Computed properties of Li2AuAs (P63/mmc)

Li2AuAs was modelled from Li2CuAs (P63/mmc) by replacing Cu by Au.

We optimised the atoms and lattice with plane-wave r2SCAN in our DFT code, keeping the symmetry. For comparison we relaxed it with the hybrid HSE06 (our DFT code) and PBEsol (our DFT code).

Computing times, on virtual CPUs of a shared AMD EPYC server
Method | k-points | One run
r2SCAN (our DFT code) | 11×11×5 | 43 s on 1 CPU
r2SCAN (VASP) | 11×11×5 | not given
PBEsol (our DFT code) | 11×11×5 | 22 s on 1 CPU
r2SCAN+SOC (our DFT code) | 11×11×5 | 50 s on 2 CPUs
HSEsol (our DFT code) | 9×9×4 | 35 s on 6 CPUs
HSE06 (our DFT code) | 9×9×4 | 33 s on 6 CPUs
One run is the wall time to compute the 8-atom cell from scratch, at fixed geometry with those k-points, plus any analysis of its bands, orbitals and charges, which differs between methods.

A machine-learned potential finds that this structure, once disturbed, distorts and gains at least 5 meV per atom. HSE06 tends to make a metal's bands too wide and its moments too large, so a GGA is often nearer to measurement. The density of states is a broadened average over interpolated bands, and can be 20% or more from the value at the Fermi level itself.

The crystal is hexagonal (P63/mmc). Its primitive cell in JSON:
{"lattice_angstrom": [[4.4251, 0.0, 0.0], [-2.2126, 3.8323, 0.0], [0.0, 0.0, 7.9457]], "species": ["Li", "Li", "Li", "Li", "Au", "Au", "As", "As"], "fractional": [[0.3333, 0.6667, 0.5838], [0.6667, 0.3333, 0.4162], [0.6667, 0.3333, 0.0838], [0.3333, 0.6667, 0.9162], [0.0, 0.0, 0.25], [0.0, 0.0, 0.75], [0.3333, 0.6667, 0.25], [0.6667, 0.3333, 0.75]]}

Property | r2SCAN | HSE06 | PBEsol
Formation energy (eV/atom) | −0.632 | −0.627 | −0.566
Volume per atom (Å³) | 16.84 | 16.82 | 16.53
Bulk modulus (GPa) | n/a | 56 | 58
Density of states at E_F (states/eV per atom) | 0.06 | 0.06 | 0.07

It has no band gap in r2SCAN, and the states at the Fermi level are mainly As p and Au p. It has none in HSEsol or HSE06 either.

At 0 K, PBEsol finds a vibration that is very soft or unstable, though the hybrid HSEsol in our DFT code finds no imaginary vibration at the zone centre.